Crystal record: ScHf2Al3 (Imma)

ScHf2Al3 was built from ScZr2Al3 (Imma) by replacing Zr by Hf.

Our DFT code relaxed the cell in r2SCAN, with our DFT code's soft PAW datasets, plane waves to 500 eV, Gaussian smearing of 0.1 eV. That geometry also served for the hybrid HSE06 (our DFT code). A copy was also relaxed with PBEsol (our DFT code) and the machine-learned potential PET-OMAD-S.

Computing times, on virtual CPUs of a shared AMD EPYC server
Method | k-points | One run
r2SCAN (our DFT code) | 9×9×9 | 1.9 min on 2 CPUs
r2SCAN (VASP) | 9×9×9 | not given
PBEsol (our DFT code) | 9×9×9 | 2.6 min on 1 CPU
OFR2 (VASP) | 9×9×9 | not given
r2SCAN+SOC (our DFT code) | 9×9×9 | 98 s on 6 CPUs
HSE06 (our DFT code) | 9×9×9 | 79 s on 16 CPUs
PET-OMAD-S | n/a | under 1 s on 1 CPU
One run is the wall time to compute the 12-atom cell from scratch, at fixed geometry with those k-points, plus any analysis of its bands, orbitals and charges, which differs between methods.

HSE06 tends to make a metal's bands too wide and its moments too large, so a GGA is often nearer to measurement. The density of states is a broadened average over interpolated bands, and can be 20% or more from the value at the Fermi level itself.

Orthorhombic, Imma (No. 74), with a = 4.256 Å, b = 8.305 Å, c = 12.751 Å
Al 4a (0, 0, 0), 8h (0, 0.003, 0.6650)
Sc 4e (0, 1/4, 0.1670)
Hf 4e (0, 1/4, 0.5011), 4e (0, 3/4, 0.1674)

At 0 K, PET-OMAD-S finds no imaginary vibration in a supercell of 24 atoms.

Property | Method and value
Formation energy (eV/atom) | r2SCAN gives −0.413, PBEsol gives −0.388, PET-OMAD-S gives −0.395
Volume per atom (Å³) | r2SCAN gives 18.78, PBEsol gives 18.43, PET-OMAD-S gives 18.51
Bulk modulus (GPa) | PET-OMAD-S gives 96
Density of states within 0.4 eV of E_F (states/eV per atom) | r2SCAN gives 0.70, HSE06 gives 0.57, PBEsol gives 0.76

It has no band gap in r2SCAN, and the states at the Fermi level are mainly Hf d and Sc d. It has none in HSE06 either.